Computed properties of MgZnHf2O6 (R3)

This crystal was derived from MgZnSn2O6 (R3; itself made from ZnSnO3 by substitution) by replacing Sn by Hf.

How was it computed?
We optimised the atoms and lattice with plane-wave PBE in GPAW, keeping the symmetry. We then ran the hybrid HSE03 (VASP) and mBJ (VASP) on the result. For comparison we relaxed it with the machine-learned potential MACE-MPA-0.

Computing times, on virtual CPUs of a shared server
Method | k-points | One run
PBE (GPAW) | 6×6×6 | 3.7 min on 4 CPUs
mBJ (VASP) | 6×6×6 | not given
HSE03 (VASP) | 3×3×3 | not given
MACE-MPA-0 | n/a | under 1 s on 1 CPU
One run is the wall time to compute the 10-atom cell from scratch, at fixed geometry with those k-points, plus any analysis of its bands, orbitals and charges, which differs between methods.

What does the calculation predict?
Property | Method and value
Band gap (eV) | PBE gives 4.32, HSE03 gives 5.78, mBJ gives 6.10
Formation energy (eV/atom) | PBE gives −2.826, MACE-MPA-0 gives −3.047
Volume per atom (Å³) | PBE gives 11.88, MACE-MPA-0 gives 11.85
Bulk modulus (GPa) | MACE-MPA-0 gives 149

In PBE the gap is indirect; the valence edge is mainly O p; the conduction edge is mainly O s and Zn s.

What is known of its stability?
At 0 K, MACE-MPA-0 finds no imaginary vibration in a supercell of 80 atoms.

Where are the atoms?
The crystal is trigonal (R3). Its primitive cell in fractional coordinates:
a, b, c = 5.675, 5.675, 5.675 Å; α, β, γ = 56.49°, 56.49°, 56.49°
O 0.0448 0.4469 0.7602
O 0.7602 0.0448 0.4469
O 0.4469 0.7602 0.0448
O 0.9439 0.552 0.2432
O 0.552 0.2432 0.9439
O 0.2432 0.9439 0.552
Mg 0.6438 0.6438 0.6438
Zn 0.3629 0.3629 0.3629
Hf 0.1472 0.1472 0.1472
Hf 0.855 0.855 0.855

Hf has 6 O at 2.04 to 2.19 Å; Mg has 6 O at 2.10 to 2.21 Å; Zn has 6 O at 2.08 to 2.33 Å.